Crystal record: W2SnGeO8 (Cmm2)

W2SnGeO8 was built from Hf2SnGeO8 (P2; itself made from SnO2 by substitution) by replacing Hf by Si, then replacing Si by W.

Method
PBEsol: plane-wave DFT (VASP), gave the structure

Computing times, on virtual CPUs of a shared Intel Xeon server
Method | k-points | One run
PBEsol (VASP) | 7×7×6 | 5 min on 1 CPU
TPSS (VASP) | 7×7×6 | 9.4 min on 1 CPU
One run is the wall time to compute the 12-atom cell from scratch, at fixed geometry with those k-points, plus any analysis of its bands, orbitals and charges, which differs between methods.

A machine-learned potential finds that this structure, once disturbed, distorts and gains at least 12 meV per atom. Spin-orbit coupling is left out of the properties listed below, though the crystal holds W.

Structure
{"space_group": "Cmm2 (No. 35)", "abc_angstrom": [6.717, 6.806, 6.683], "angles": [90, 90, 90], "sites": [["O", "4d", 0.3105, 0, 0.955], ["O", "4e", 0, 0.2156, 0.7184], ["O", "4d", 0.2864, 0, 0.532], ["O", "4e", 0, 0.1798, 0.2916], ["Ge", "2a", 0, 0, 0.9961], ["Sn", "2b", 0, 0.5, 0.2557], ["W", "2b", 0, 0.5, 0.755], ["W", "2a", 0, 0, 0.4993]]}

Properties
Method | Band gap (eV) | Formation energy (eV/atom) | Volume per atom (Å³)
PBEsol | 0.11 | −1.810 | 12.73

The machine-learned potential PET-MAD-S 1.6 has no result, as it relaxes the crystal to another structure.